Tetragonal Cs3CuF5 from first principles

This crystal was modelled from Cs3PdF5 (P4/mbm) by replacing Pd by Cu.

Structure relaxed by r2SCAN in the program VASP. Also run on that structure: PBEsol (GPAW). Relaxed separately: PBE (Quantum ESPRESSO) and the machine-learned potential MACE-MPA-0.

Computing times, on virtual CPUs of a shared server
Method | k-points | One run
r2SCAN (VASP) | 3×3×3 | not given
PBE (Quantum ESPRESSO) | 3×3×3 | 3.8 min on 4 CPUs
PBEsol (GPAW) | 3×3×3 | not given
MACE-MPA-0 | n/a | under 1 s on 1 CPU
One run is the wall time to compute the 18-atom cell from scratch, at fixed geometry with those k-points, plus any analysis of its bands, orbitals and charges, which differs between methods.

Bulk Cs3CuF5 was computed with parallel spins. At its relaxed geometry under PBE, one antiparallel start ends within 15 meV per magnetic atom, so the true order is left open.

Property | r2SCAN | PBE | MACE-MPA-0 | PBEsol
Band gap (eV) | 2.36 | 1.21 | n/a | 1.29
Formation energy (eV/atom) | −2.597 | −2.341 | n/a | n/a
Spin moment per atom (μB) | 0.11 | 0.11 | n/a | 0.11
Volume per atom (Å³) | 22.39 | 23.77 | 23.79 | n/a
Bulk modulus (GPa) | n/a | n/a | 20 | n/a

In r2SCAN the valence edge is mainly Cu d and F p; the conduction edge is mainly Cu d and F p. r2SCAN in the program GPAW has no result, as it failed a test of convergence.

At 0 K, MACE-MPA-0 finds it unstable, with imaginary vibration at the zone centre (down to 59i cm⁻¹).

{"space_group": "P4/mbm (No. 127)", "abc_angstrom": [7.803, 7.803, 6.619], "angles": [90, 90, 90], "sites": [["F", "2b", 0, 0, 0.5], ["F", "8k", 0.3778, 0.1222, 0.1971], ["Cu", "2d", 0, 0.5, 0], ["Cs", "4h", 0.177, 0.323, 0.5], ["Cs", "2a", 0, 0, 0]]}